Relaxed structures: PbBr2

One point defect at a time was put into PbBr2: Br vacancy (site 2 of 6); Br-on-Pb antisite (site 2 of 3); Pb interstitial. The perfect cell has 36 atoms. Its lattice was held, and the atoms relaxed.

A neutral Br vacancy (site 2 of 6) in PbBr2 (P3m1), 36-atom cell, spin-polarized, relaxed in r2SCAN+rVV10:
{"group": "P3m1", "cell": {"a": 8.817, "c": 18.779}, "sites": [["Br", "1a", 0, 0, 0.2474], ["Br", "1a", 0, 0, 0.5766], ["Br", "1b", "1/3", "2/3", 0.4229], ["Br", "1c", "2/3", "1/3", 0.0676], ["Br", "1c", "2/3", "1/3", 0.7555], ["Br", "3d", 0.007, 0.5035, 0.2433], ["Br", "3d", 0.0219, 0.5109, 0.9115], ["Br", "3d", 0.0262, 0.5131, 0.5856], ["Br", "3d", 0.153, 0.306, 0.7609], ["Br", "3d", 0.1555, 0.311, 0.0868], ["Br", "3d", 0.3423, 0.1712, 0.4223], ["Pb", "1b", "1/3", "2/3", 0.0075], ["Pb", "1b", "1/3", "2/3", 0.6855], ["Pb", "1c", "2/3", "1/3", 0.3289], ["Pb", "3d", 0.1672, 0.3345, 0.3345], ["Pb", "3d", 0.3084, 0.1542, 0.989], ["Pb", "3d", 0.3311, 0.1655, 0.6661]]}

A neutral Br vacancy (site 2 of 6) in PbBr2 (P3m1), 36-atom cell, spin-polarized, relaxed in rVV10:
{"group": "P3m1", "cell": {"a": 8.913, "c": 18.562}, "sites": [["Br", "1a", 0, 0, 0.2438], ["Br", "1a", 0, 0, 0.5741], ["Br", "1b", "1/3", "2/3", 0.4251], ["Br", "1c", "2/3", "1/3", 0.0726], ["Br", "1c", "2/3", "1/3", 0.7582], ["Br", "3d", 0.0039, 0.502, 0.2404], ["Br", "3d", 0.0133, 0.5067, 0.9077], ["Br", "3d", 0.0219, 0.511, 0.5818], ["Br", "3d", 0.1547, 0.3095, 0.7638], ["Br", "3d", 0.1595, 0.319, 0.0897], ["Br", "3d", 0.3395, 0.1698, 0.4251], ["Pb", "1b", "1/3", "2/3", 0.0038], ["Pb", "1b", "1/3", "2/3", 0.684], ["Pb", "1c", "2/3", "1/3", 0.3298], ["Pb", "3d", 0.1671, 0.3341, 0.3339], ["Pb", "3d", 0.3125, 0.1563, 0.9913], ["Pb", "3d", 0.3317, 0.1658, 0.6663]]}

A neutral Br-on-Pb antisite (site 2 of 3) in PbBr2 (P3m1), 36-atom cell, spin-polarized, relaxed in r2SCAN+rVV10:
36
Lattice="4.4087 -7.6361 0 -8.8174 0 0 0 0 -18.7789" pbc="T T T"
Pb -4.437 -5.077 -18.739
Pb -2.196 -1.28 -18.651
Br -2.198 -6.37 -17.175
Br 2.14 -6.315 -17.067
Br 0.138 -2.628 -17.14
Br -4.485 -2.518 -17.067
Br -0.259 -7.489 -14.121
Br -4.386 -7.273 -14.075
Br -2.51 -4.023 -14.075
Br -6.45 -3.915 -13.979
Br -1.387 -1.747 -13.961
Pb 0.002 -5.113 -12.434
Pb -6.595 -1.268 -12.434
Pb -4.604 -4.98 -11.859
Br 1.921 -6.44 -10.817
Br 0.139 -2.628 -10.751
Br -4.486 -2.266 -10.817
Br -2.078 -6.439 -10.734
Br -4.439 -5.076 -7.946
Br -0.076 -5.003 -7.899
Br -6.729 -1.254 -7.899
Br -2.17 -1.295 -7.914
Pb -0.04 -7.616 -6.334
Pb 2.155 -3.792 -6.254
Pb 4.363 -7.616 -6.208
Pb -2.247 -3.792 -6.208
Br -2.175 -6.383 -4.577
Br 2.097 -6.348 -4.608
Br -4.478 -2.464 -4.608
Br -0.031 -2.53 -4.567
Br -6.59 -3.834 -1.713
Br -4.29 -0.071 -1.659
Br 4.327 -7.617 -1.632
Br -2.264 -3.761 -1.632
Pb 0.009 -5.107 -0.07
Pb -6.597 -1.276 -0.07

A neutral Br-on-Pb antisite (site 2 of 3) in PbBr2 (P3m1), 36-atom cell, spin-polarized, relaxed in rVV10:
36
Lattice="4.4564 -7.7187 0 -8.9128 0 0 0 0 -18.5621" pbc="T T T"
Pb -4.494 -5.127 -18.534
Pb -2.228 -1.29 -18.458
Br -2.261 -6.416 -16.901
Br 0.096 -2.631 -16.871
Br 2.179 -6.396 -16.824
Br -4.515 -2.553 -16.824
Br -0.17 -7.623 -14.077
Br -4.446 -7.326 -13.921
Br -2.566 -4.068 -13.921
Br -6.516 -3.959 -13.88
Br -1.461 -1.732 -13.744
Pb 0.031 -5.211 -12.323
Pb -6.615 -1.285 -12.323
Pb -4.64 -5.042 -11.648
Br 1.952 -6.588 -10.652
Br -4.462 -2.26 -10.652
Br -2.113 -6.502 -10.558
Br 0.141 -2.657 -10.641
Br -4.507 -5.119 -7.907
Br -0.057 -5.04 -7.862
Br -6.807 -1.294 -7.862
Br -2.189 -1.312 -7.886
Pb -0.039 -7.699 -6.291
Pb 2.176 -3.832 -6.154
Pb 4.409 -7.7 -6.147
Pb -2.271 -3.831 -6.147
Br -2.201 -6.451 -4.49
Br 2.118 -6.438 -4.505
Br -4.508 -2.479 -4.505
Br -0.049 -2.547 -4.459
Br 4.394 -7.7 -1.672
Br 2.216 -3.855 -1.731
Br -2.278 -3.819 -1.672
Br -4.387 -0.043 -1.679
Pb -0.009 -5.154 -0.039
Pb -6.684 -1.279 -0.039

A neutral Pb interstitial in PbBr2 (P3m1), 36-atom cell, relaxed in r2SCAN+rVV10:
37
Lattice="4.4087 -7.6361 0 -8.8174 0 0 0 0 -18.7789" pbc="T T T"
Pb -4.431 -4.942 -18.528
Pb 0.022 -4.942 -18.528
Br -4.508 -2.146 -17.226
Br 0.099 -2.146 -17.226
Br -2.204 -6.432 -17.097
Br 2.204 -6.392 -16.931
Br -2.204 -3.437 -14.514
Br -6.613 -3.07 -14.196
Br -4.225 -7.43 -14.131
Br -0.184 -7.43 -14.131
Pb -4.428 -4.681 -12.864
Pb 0.019 -4.681 -12.864
Pb -2.204 -0.937 -12.722
Pb -6.613 -0.795 -12.077
Br 2.204 -6.018 -11.093
Br -2.204 -5.52 -11.092
Br -4.237 -2.362 -10.948
Br -0.172 -2.362 -10.948
Br -6.613 -0.429 -8.839
Pb -6.613 -3.343 -8.531
Br -2.204 -2.174 -7.851
Br -4.513 -5.337 -7.512
Br 0.104 -5.337 -7.512
Pb -4.494 -0.714 -6.401
Pb 0.085 -0.714 -6.401
Pb -2.204 -4.323 -5.825
Pb 2.204 -4.074 -5.367
Br 2.204 -7.299 -4.854
Br -2.204 -7.189 -4.627
Br -4.235 -2.702 -4.222
Br -0.173 -2.702 -4.222
Br -4.508 -7.21 -1.672
Br 0.099 -7.21 -1.672
Br 2.204 -3.878 -1.555
Br -2.204 -3.873 -1.452
Pb -6.613 -1.051 -0.282
Pb -2.204 -1.071 -0.087

A neutral Pb interstitial in PbBr2 (P3m1), 36-atom cell, relaxed in rVV10:
37
Lattice="4.4564 -7.7187 0 -8.9128 0 0 0 0 -18.5621" pbc="T T T"
Pb -4.476 -4.996 -18.291
Pb 0.02 -4.996 -18.291
Br -4.55 -2.189 -16.963
Br 0.093 -2.189 -16.963
Br -2.228 -6.494 -16.837
Br 2.228 -6.428 -16.656
Br -2.228 -3.512 -14.413
Br -6.685 -3.139 -14.109
Br -4.288 -7.52 -14.04
Br -0.168 -7.52 -14.04
Pb -4.485 -4.756 -12.733
Pb 0.029 -4.756 -12.733
Pb -2.228 -0.974 -12.587
Pb -6.685 -0.803 -11.979
Br 2.228 -6.119 -10.916
Br -2.228 -5.575 -10.929
Br -4.294 -2.394 -10.792
Br -0.162 -2.394 -10.792
Br -6.685 -0.422 -8.739
Pb -6.685 -3.403 -8.496
Br -2.228 -2.125 -7.813
Br -4.536 -5.4 -7.493
Br 0.08 -5.4 -7.493
Pb -4.543 -0.689 -6.326
Pb 0.086 -0.689 -6.326
Pb -2.228 -4.345 -5.762
Pb 2.228 -4.133 -5.272
Br 2.228 -7.331 -4.724
Br -2.228 -7.201 -4.517
Br -4.287 -2.724 -4.116
Br -0.169 -2.724 -4.116
Br -4.55 -7.31 -1.686
Br 0.093 -7.31 -1.686
Br 2.228 -3.925 -1.572
Br -2.228 -3.899 -1.461
Pb -6.685 -1.073 -0.276
Pb -2.228 -1.086 -0.067
